Relaxed structures: InGaTe2

In InGaTe2, one Ga atom in 8 was replaced by Be or Re. All runs used one cell of 32 atoms, in which the atoms and the lattice relaxed.

Be substituting for Ga in InGaTe2 (I4/mcm), 1 in 8, relaxed in r2SCAN:
{"group": "I-4m2", "cell": {"a": 11.885, "c": 13.583}, "sites": [["Be", "2b", 0, 0, 0.5], ["Ga", "2a", 0, 0, 0], ["Ga", "2c", 0, 0.5, 0.25], ["Ga", "2d", 0, 0.5, 0.75], ["Ga", "4e", 0, 0, 0.2534], ["Ga", "4f", 0, 0.5, 0.0006], ["In", "8g", 0.2384, 0.2384, 0.5], ["In", "8h", 0.243, 0.257, 0.25], ["Te", "8i", 0, 0.1652, 0.384], ["Te", "8i", 0, 0.1701, 0.8732], ["Te", "8i", 0, 0.3284, 0.1252], ["Te", "8i", 0, 0.3291, 0.6247]]}

Be substituting for Ga in InGaTe2 (I4/mcm), 1 in 8, relaxed in PBEsol:
{"group": "I-4m2", "cell": {"a": 11.539, "c": 13.371}, "sites": [["Be", "2b", 0, 0, 0.5], ["Ga", "2a", 0, 0, 0], ["Ga", "2c", 0, 0.5, 0.25], ["Ga", "2d", 0, 0.5, 0.75], ["Ga", "4e", 0, 0, 0.2544], ["Ga", "4f", 0, 0.5, 0.0002], ["In", "8g", 0.2452, 0.2452, 0.5], ["In", "8h", 0.2452, 0.2548, 0.25], ["Te", "8i", 0, 0.1711, 0.3852], ["Te", "8i", 0, 0.1774, 0.8736], ["Te", "8i", 0, 0.3211, 0.1248], ["Te", "8i", 0, 0.3216, 0.625]]}

Re substituting for Ga in InGaTe2 (I4/mcm), 1 in 8, relaxed in r2SCAN:
{"group": "I-4m2", "cell": {"a": 12.003, "c": 13.737}, "sites": [["Ga", "2a", 0, 0, 0], ["Ga", "2c", 0, 0.5, 0.25], ["Ga", "2d", 0, 0.5, 0.75], ["Ga", "4e", 0, 0, 0.2422], ["Ga", "4f", 0, 0.5, 0], ["In", "8g", 0.2437, 0.2437, 0], ["In", "8h", 0.2474, 0.2526, 0.75], ["Re", "2b", 0, 0, 0.5], ["Te", "8i", 0, 0.1606, 0.3769], ["Te", "8i", 0, 0.1743, 0.8808], ["Te", "8i", 0, 0.3303, 0.125], ["Te", "8i", 0, 0.3308, 0.6259]]}

Re substituting for Ga in InGaTe2 (I4/mcm), 1 in 8, relaxed in PBEsol:
{"group": "I-4m2", "cell": {"a": 11.565, "c": 13.614}, "sites": [["Ga", "2a", 0, 0, 0], ["Ga", "2c", 0, 0.5, 0.25], ["Ga", "2d", 0, 0.5, 0.75], ["Ga", "4e", 0, 0, 0.2388], ["Ga", "4f", 0, 0.5, 0.0004], ["In", "8g", 0.248, 0.248, 0], ["In", "8h", 0.2494, 0.2506, 0.75], ["Re", "2b", 0, 0, 0.5], ["Te", "8i", 0, 0.1659, 0.3769], ["Te", "8i", 0, 0.1839, 0.8823], ["Te", "8i", 0, 0.3216, 0.1251], ["Te", "8i", 0, 0.3224, 0.6259]]}

Re substituting for Ga in InGaTe2 (I4/mcm), 1 in 8, relaxed in r2SCAN+rVV10:
{"group": "I-4m2", "cell": {"a": 11.802, "c": 13.655}, "sites": [["Ga", "2a", 0, 0, 0], ["Ga", "2c", 0, 0.5, 0.25], ["Ga", "2d", 0, 0.5, 0.75], ["Ga", "4e", 0, 0, 0.2419], ["Ga", "4f", 0, 0.5, 0.0002], ["In", "8g", 0.2464, 0.2464, 0], ["In", "8h", 0.2495, 0.2505, 0.75], ["Re", "2b", 0, 0, 0.5], ["Te", "8i", 0, 0.1638, 0.3764], ["Te", "8i", 0, 0.1771, 0.8802], ["Te", "8i", 0, 0.327, 0.1253], ["Te", "8i", 0, 0.3276, 0.6256]]}
